Crystal record: Li2NaInI4 (P2/m)

Li2NaInI4 was built from K2NaInI4 (P2/m) by replacing K by Li.

Our DFT code relaxed the cell in r2SCAN, with our DFT code's soft PAW datasets, plane waves to 500 eV, Gaussian smearing of 0.02 eV. That geometry also served for the hybrid HSE06 (our DFT code). A copy was also relaxed with PBEsol (our DFT code).

Computing times, on virtual CPUs of a shared Intel Xeon server
Method | k-points | One run
r2SCAN (our DFT code) | 3×5×3 | 88 s on 1 CPU
PBEsol (our DFT code) | 3×5×3 | 43 s on 1 CPU
r2SCAN+SOC (our DFT code) | 3×5×3 | 68 s on 2 CPUs
MVS (VASP) | 3×5×3 | not given
HSE06 (our DFT code) | 2×3×2 | 81 s on 1 CPU
HSE06+BSE (VASP) | 3×5×3 | not given
One run is the wall time to compute the 8-atom cell from scratch, at fixed geometry with those k-points, plus any analysis of its bands, orbitals and charges, which differs between methods. The time of a method with +BSE in its name includes its semilocal bands and screening, but not the run whose gap it borrows.

Spin-orbit coupling is left out of the properties listed below, though the crystal holds I. The formation energy's elemental references include the I2 molecule.

{"space_group": "P2/m (No. 10)", "abc_angstrom": [7.783, 4.456, 8.01], "angles": [90, 108.71, 90], "sites": [["Na", "1f", 0, 0.5, 0.5], ["Li", "1a", 0, 0, 0], ["Li", "1e", 0.5, 0.5, 0], ["In", "1g", 0.5, 0, 0.5], ["I", "2m", 0.7521, 0, 0.2253], ["I", "2n", 0.2286, 0.5, 0.2153]]}

Band gap (eV): r2SCAN gives 2.43, HSE06 gives 2.74, PBEsol gives 1.87
Formation energy (eV/atom): r2SCAN gives −1.271, PBEsol gives −1.157
Volume per atom (Å³): r2SCAN gives 32.88, PBEsol gives 31.08
Mean static permittivity: r2SCAN gives 22.8, PBEsol gives 16.3
Bulk modulus (GPa): PBEsol gives 20
Harmonic-mean electron mass (m_e): r2SCAN gives 0.404, PBEsol gives 0.356

In r2SCAN the gap is indirect; the valence edge is mainly I p and In s; the conduction edge is mainly In p. The hybrid TPSSh in the program VASP has no result, as it failed a test of convergence. Excitons were added by the Bethe-Salpeter equation (HSE06+BSE, in VASP), on r2SCAN bands moved rigidly to the gap of HSE06. The equation's k-mesh and limited bands can put its refractive index 5% off, or 10% near the absorption edge. HSE06's gap is often 1 to 3 eV too narrow in a wide-gap crystal, and about 1 eV in a thin film, which puts the excitons too low by as much, and an index up to 15% too high. In HSE06+BSE, the mean refractive index at 589 nm is 2.54.

At 0 K, r2SCAN finds no imaginary vibration at the zone centre.